Relaxed structures: LiO

In LiO, every Li atom was replaced by Na or K. Each began in the structure of LiO, and the atoms and the lattice relaxed within its symmetry.

LiO (P-6m2), relaxed in HSE06 (our DFT code):
{"group": "P-6m2", "cell": {"a": 3.101, "c": 3.941}, "sites": [["Li", "1a", 0, 0, 0], ["Li", "1d", "1/3", "2/3", 0.5], ["O", "2i", "2/3", "1/3", 0.1896]]}

LiO (P-6m2), relaxed in SG4 (VASP):
{"group": "P-6m2", "cell": {"a": 3.112, "c": 3.933}, "sites": [["Li", "1a", 0, 0, 0], ["Li", "1d", "1/3", "2/3", 0.5], ["O", "2i", "2/3", "1/3", 0.1936]]}

LiO (P-6m2), relaxed in AM05 (VASP):
{"group": "P-6m2", "cell": {"a": 3.131, "c": 3.949}, "sites": [["Li", "1a", 0, 0, 0], ["Li", "1d", "1/3", "2/3", 0.5], ["O", "2i", "2/3", "1/3", 0.1923]]}

LiO (P-6m2), relaxed in SCAN (VASP):
{"group": "P-6m2", "cell": {"a": 3.08, "c": 3.921}, "sites": [["Li", "1a", 0, 0, 0], ["Li", "1d", "1/3", "2/3", 0.5], ["O", "2i", "2/3", "1/3", 0.1963]]}

NaO (P-6m2), relaxed in HSE06 (our DFT code):
{"group": "P-6m2", "cell": {"a": 3.666, "c": 4.362}, "sites": [["Na", "1a", 0, 0, 0], ["Na", "1d", "1/3", "2/3", 0.5], ["O", "2i", "2/3", "1/3", 0.1737]]}

NaO (P-6m2), relaxed in PBEsol (our DFT code):
{"group": "P-6m2", "cell": {"a": 3.669, "c": 4.34}, "sites": [["Na", "1a", 0, 0, 0], ["Na", "1d", "1/3", "2/3", 0.5], ["O", "2i", "2/3", "1/3", 0.1771]]}

NaO (P-6m2), relaxed in SG4 (VASP):
{"group": "P-6m2", "cell": {"a": 3.685, "c": 4.371}, "sites": [["Na", "1a", 0, 0, 0], ["Na", "1d", "1/3", "2/3", 0.5], ["O", "2i", "2/3", "1/3", 0.1765]]}

NaO (P-6m2), relaxed in AM05 (VASP):
{"group": "P-6m2", "cell": {"a": 3.699, "c": 4.388}, "sites": [["Na", "1a", 0, 0, 0], ["Na", "1d", "1/3", "2/3", 0.5], ["O", "2i", "2/3", "1/3", 0.1754]]}

NaO (P-6m2), relaxed in SCAN (VASP):
{"group": "P-6m2", "cell": {"a": 3.624, "c": 4.3}, "sites": [["Na", "1a", 0, 0, 0], ["Na", "1d", "1/3", "2/3", 0.5], ["O", "2i", "2/3", "1/3", 0.1818]]}

KO (P-6m2), relaxed in HSE06 (our DFT code):
{"group": "P-6m2", "cell": {"a": 4.257, "c": 4.79}, "sites": [["K", "1a", 0, 0, 0], ["K", "1d", "1/3", "2/3", 0.5], ["O", "2i", "2/3", "1/3", 0.1568]]}

KO (P-6m2), relaxed in PBEsol (our DFT code):
{"group": "P-6m2", "cell": {"a": 4.22, "c": 4.702}, "sites": [["K", "1a", 0, 0, 0], ["K", "1d", "1/3", "2/3", 0.5], ["O", "2i", "2/3", "1/3", 0.1613]]}

KO (P-6m2), relaxed in r2SCAN (our DFT code):
{"group": "P-6m2", "cell": {"a": 4.243, "c": 4.696}, "sites": [["K", "1a", 0, 0, 0], ["K", "1d", "1/3", "2/3", 0.5], ["O", "2i", "2/3", "1/3", 0.163]]}

KO (P-6m2), relaxed in SG4 (VASP):
{"group": "P-6m2", "cell": {"a": 4.251, "c": 4.759}, "sites": [["K", "1a", 0, 0, 0], ["K", "1d", "1/3", "2/3", 0.5], ["O", "2i", "2/3", "1/3", 0.1602]]}

KO (P-6m2), relaxed in AM05 (VASP):
{"group": "P-6m2", "cell": {"a": 4.266, "c": 4.796}, "sites": [["K", "1a", 0, 0, 0], ["K", "1d", "1/3", "2/3", 0.5], ["O", "2i", "2/3", "1/3", 0.1585]]}

KO (P-6m2), relaxed in SCAN (VASP):
{"group": "P-6m2", "cell": {"a": 4.235, "c": 4.675}, "sites": [["K", "1a", 0, 0, 0], ["K", "1d", "1/3", "2/3", 0.5], ["O", "2i", "2/3", "1/3", 0.1655]]}
